Crystal record: Ba3Sr5Pb16 (Pm)

This crystal was modelled from BaSi2 (Pnma) by replacing Si by Sn, then replacing 62.5% of the Ba by Sr in an ordered pattern, then replacing Sn by Pb.

Method
Our DFT code relaxed the cell in PBEsol, with our DFT code's soft PAW datasets, plane waves to 420 eV, Gaussian smearing of 0.1 eV. A copy was also relaxed with the machine-learned potential PET-MAD-S 1.6.

Computing times, on virtual CPUs of a shared AMD EPYC server
Method | k-points | One run
PBEsol (our DFT code) | 3×4×3 | 2.3 min on 2 CPUs
r2SCAN (VASP) | 3×4×3 | not given
mBEEF (VASP) | 3×4×3 | not given
HSE06 (our DFT code) | 2×2×2 | 1.7 min on 4 CPUs
PET-MAD-S 1.6 | n/a | under 1 s on 1 CPU
One run is the wall time to compute the 24-atom cell from scratch, at fixed geometry with those k-points, plus any analysis of its bands, orbitals and charges, which differs between methods.

The density of states is a broadened average over interpolated bands, and can be 20% or more from the value at the Fermi level itself.

Structure
The crystal is monoclinic (Pm). Its primitive cell in fractional coordinates:
a, b, c = 9.416, 7.176, 11.917 Å; α, β, γ = 90°, 90.59°, 90°
Pb 0.6528 0.25 0.9313
Pb 0.3446 0.75 0.0621
Pb 0.8434 0.75 0.4321
Pb 0.1664 0.25 0.5676
Pb 0.9707 0.25 0.1456
Pb 0.0351 0.75 0.8556
Pb 0.5271 0.75 0.6413
Pb 0.4644 0.25 0.3652
Pb 0.6718 0.0265 0.1545
Pb 0.3336 0.9807 0.8426
Pb 0.8233 0.9741 0.6546
Pb 0.1685 0.0246 0.3464
Pb 0.1685 0.4754 0.3464
Pb 0.8233 0.5259 0.6546
Pb 0.3336 0.5193 0.8426
Pb 0.6718 0.4735 0.1545
Sr 0.5144 0.25 0.6576
Sr 0.8348 0.25 0.4123
Sr 0.1613 0.75 0.5898
Sr 0.6672 0.75 0.9086
Sr 0.3363 0.25 0.0941
Ba 0.488 0.75 0.3415
Ba 0.9901 0.75 0.1549
Ba 0.0091 0.25 0.8444

Stability
At 0 K, PET-MAD-S 1.6 finds a vibration that is very soft or unstable.

Properties
Property | PBEsol | PET-MAD-S 1.6
Formation energy (eV/atom) | −0.438 | −0.540
Volume per atom (Å³) | 33.55 | 35.43
Bulk modulus (GPa) | n/a | 26
Density of states within 0.4 eV of E_F (states/eV per atom) | 0.47 | n/a

It has no band gap in PBEsol, and the states at the Fermi level are mainly Pb p.